Relaxed structures: Ba2ZrSnO6

In Ba2ZrSnO6, a fraction x of the Ba atoms was replaced by Sr. Every composition used one cell of 10 atoms with 2 of these sites, and the atoms and the lattice relaxed.

BaSrZrSnO6 (Pmmm), unstable to distortion according to a learned potential, relaxed in LDA (GPAW):
{"group": "Pmmm", "cell": {"a": 4.096, "b": 5.747, "c": 5.762}, "sites": [["Ba", "1f", 0.5, 0.5, 0], ["O", "1b", 0.5, 0, 0], ["O", "1h", 0.5, 0.5, 0.5], ["O", "4u", 0, 0.2452, 0.2522], ["Sn", "1a", 0, 0, 0], ["Sr", "1d", 0.5, 0, 0.5], ["Zr", "1g", 0, 0.5, 0.5]]}

Sr2ZrSnO6 (P4/mmm), unstable to distortion according to a learned potential, relaxed in LDA (GPAW):
{"group": "P4/mmm", "cell": {"a": 5.709, "c": 4.067}, "sites": [["O", "1b", 0, 0, 0.5], ["O", "1d", 0.5, 0.5, 0.5], ["O", "4j", 0.2485, 0.2485, 0], ["Sn", "1a", 0, 0, 0], ["Sr", "2e", 0, 0.5, 0.5], ["Zr", "1c", 0.5, 0.5, 0]]}
